Relaxed structures: VMnAlC

The V and Mn atoms of VMnAlC were arranged in different patterns on the sites that they share. All patterns used one cell of 16 atoms with 8 of these sites, and the atoms and the lattice relaxed.

VMnAlC (P-6m2), spin-polarized, relaxed in PBE (GPAW):
{"group": "P-6m2", "cell": {"a": 2.893, "c": 12.717}, "sites": [["Al", "1d", "1/3", "2/3", 0.5], ["Al", "1e", "2/3", "1/3", 0], ["C", "2g", 0, 0, 0.2604], ["Mn", "2i", "2/3", "1/3", 0.3385], ["V", "2h", "1/3", "2/3", 0.1696]]}

VMnAlC (P3m1), P3m1 order with 17% unlike pairs, spin-polarized, relaxed in PBE (GPAW):
{"group": "P3m1", "cell": {"a": 2.897, "c": 25.553}, "sites": [["Al", "1b", "1/3", "2/3", 0.2517], ["Al", "1b", "1/3", "2/3", 0.7497], ["Al", "1c", "2/3", "1/3", 0.5014], ["Al", "1c", "2/3", "1/3", 0.9935], ["C", "1a", 0, 0, 0.1224], ["C", "1a", 0, 0, 0.3814], ["C", "1a", 0, 0, 0.631], ["C", "1a", 0, 0, 0.8711], ["Mn", "1b", "1/3", "2/3", 0.4197], ["Mn", "1b", "1/3", "2/3", 0.9121], ["Mn", "1c", "2/3", "1/3", 0.6696], ["Mn", "1c", "2/3", "1/3", 0.8297], ["V", "1b", "1/3", "2/3", 0.0782], ["V", "1b", "1/3", "2/3", 0.5859], ["V", "1c", "2/3", "1/3", 0.1667], ["V", "1c", "2/3", "1/3", 0.3359]]}

VMnAlC (P-3m1), P3m1 order with 0% unlike pairs, spin-polarized, relaxed in PBE (GPAW):
{"group": "P-3m1", "cell": {"a": 2.897, "c": 12.9}, "sites": [["Al", "2d", "1/3", "2/3", 0.2443], ["C", "1a", 0, 0, 0], ["C", "1b", 0, 0, 0.5], ["Mn", "2d", "1/3", "2/3", 0.9176], ["V", "2d", "1/3", "2/3", 0.5877]]}
